Relaxed structures: Mn2ZnC

In Mn2ZnC, one C atom in 7 was replaced by N, P or Ge. All runs used one cell of 28 atoms, in which the atoms and the lattice relaxed.

Mn2ZnC (R-3m), spin-polarized, relaxed in r2SCAN:
{"group": "R-3m", "cell": {"a": 2.856, "c": 19.165}, "sites": [["C", "3b", 0, 0, 0.5], ["Mn", "6c", 0, 0, 0.2232], ["Zn", "3a", 0, 0, 0]]}

Mn2ZnC (R-3m), spin-polarized, relaxed in HSE06:
{"group": "R-3m", "cell": {"a": 2.904, "c": 19.658}, "sites": [["C", "3b", 0, 0, 0.5], ["Mn", "6c", 0, 0, 0.223], ["Zn", "3a", 0, 0, 0]]}

N substituting for C in Mn2ZnC (R-3m), 1 in 7, spin-polarized, relaxed in r2SCAN:
{"group": "R-3", "cell": {"a": 7.527, "c": 19.254}, "sites": [["C", "18f", 0.0478, 0.2382, 0.6666], ["Mn", "6c", 0, 0, 0.2765], ["Mn", "18f", 0.0475, 0.2379, 0.9427], ["Mn", "18f", 0.0479, 0.2382, 0.3898], ["N", "3a", 0, 0, 0], ["Zn", "3b", 0, 0, 0.5], ["Zn", "18f", 0.0476, 0.2391, 0.1669]]}

N substituting for C in Mn2ZnC (R-3m), 1 in 7, spin-polarized, relaxed in PBEsol:
{"group": "R-3", "cell": {"a": 7.437, "c": 18.679}, "sites": [["C", "18f", 0.0474, 0.2377, 0.6666], ["Mn", "6c", 0, 0, 0.2778], ["Mn", "18f", 0.0472, 0.2365, 0.9443], ["Mn", "18f", 0.0477, 0.2383, 0.3891], ["N", "3a", 0, 0, 0], ["Zn", "3b", 0, 0, 0.5], ["Zn", "18f", 0.0469, 0.2383, 0.1669]]}

N substituting for C in Mn2ZnC (R-3m), 1 in 7, spin-polarized, relaxed in HSE06 (doubtful):
{"group": "R-3", "cell": {"a": 7.722, "c": 19.761}, "sites": [["C", "18f", 0.0479, 0.8096, 0.1669], ["Mn", "6c", 0, 0, 0.2234], ["Mn", "18f", 0.0475, 0.8103, 0.8895], ["Mn", "18f", 0.0479, 0.807, 0.4423], ["N", "3b", 0, 0, 0.5], ["Zn", "3a", 0, 0, 0], ["Zn", "18f", 0.0494, 0.8104, 0.6668]]}

P substituting for C in Mn2ZnC (R-3m), 1 in 7, spin-polarized, relaxed in r2SCAN:
{"group": "R-3", "cell": {"a": 7.681, "c": 19.273}, "sites": [["C", "18f", 0.0444, 0.2355, 0.6665], ["Mn", "6c", 0, 0, 0.2778], ["Mn", "18f", 0.044, 0.2365, 0.3899], ["Mn", "18f", 0.0539, 0.2642, 0.94], ["P", "3a", 0, 0, 0], ["Zn", "3b", 0, 0, 0.5], ["Zn", "18f", 0.0574, 0.2368, 0.1657]]}

P substituting for C in Mn2ZnC (R-3m), 1 in 7, spin-polarized, relaxed in PBEsol:
{"group": "R-3", "cell": {"a": 7.578, "c": 18.697}, "sites": [["C", "18f", 0.0424, 0.8089, 0.1662], ["Mn", "6c", 0, 0, 0.221], ["Mn", "18f", 0.042, 0.8054, 0.8887], ["Mn", "18f", 0.0554, 0.7894, 0.4408], ["P", "3b", 0, 0, 0.5], ["Zn", "3a", 0, 0, 0], ["Zn", "18f", 0.0596, 0.823, 0.6656]]}

P substituting for C in Mn2ZnC (R-3m), 1 in 7, spin-polarized, relaxed in HSE06:
{"group": "R-3", "cell": {"a": 7.889, "c": 19.712}, "sites": [["C", "18f", 0.0462, 0.2371, 0.6669], ["Mn", "6c", 0, 0, 0.2773], ["Mn", "18f", 0.0454, 0.2353, 0.3901], ["Mn", "18f", 0.0544, 0.2679, 0.9395], ["P", "3a", 0, 0, 0], ["Zn", "3b", 0, 0, 0.5], ["Zn", "18f", 0.0562, 0.2365, 0.165]]}

Ge substituting for C in Mn2ZnC (R-3m), 1 in 7, spin-polarized, relaxed in r2SCAN:
{"group": "R-3", "cell": {"a": 7.756, "c": 19.288}, "sites": [["C", "18f", 0.0433, 0.808, 0.1664], ["Ge", "3b", 0, 0, 0.5], ["Mn", "6c", 0, 0, 0.221], ["Mn", "18f", 0.0409, 0.8053, 0.8898], ["Mn", "18f", 0.0569, 0.781, 0.4379], ["Zn", "3a", 0, 0, 0], ["Zn", "18f", 0.0649, 0.8295, 0.6654]]}

Ge substituting for C in Mn2ZnC (R-3m), 1 in 7, spin-polarized, relaxed in PBEsol:
{"group": "R-3", "cell": {"a": 7.616, "c": 18.736}, "sites": [["C", "18f", 0.0411, 0.2337, 0.6654], ["Ge", "3a", 0, 0, 0], ["Mn", "6c", 0, 0, 0.2807], ["Mn", "18f", 0.0388, 0.2367, 0.3885], ["Mn", "18f", 0.0523, 0.4465, 0.6048], ["Zn", "3b", 0, 0, 0.5], ["Zn", "18f", 0.0687, 0.2351, 0.1651]]}

Ge substituting for C in Mn2ZnC (R-3m), 1 in 7, spin-polarized, relaxed in HSE06:
{"group": "R-3", "cell": {"a": 7.946, "c": 19.714}, "sites": [["C", "18f", 0.0445, 0.2354, 0.6667], ["Ge", "3a", 0, 0, 0], ["Mn", "6c", 0, 0, 0.2784], ["Mn", "18f", 0.0425, 0.2355, 0.3904], ["Mn", "18f", 0.0564, 0.2763, 0.9381], ["Zn", "3b", 0, 0, 0.5], ["Zn", "18f", 0.0612, 0.2343, 0.1646]]}
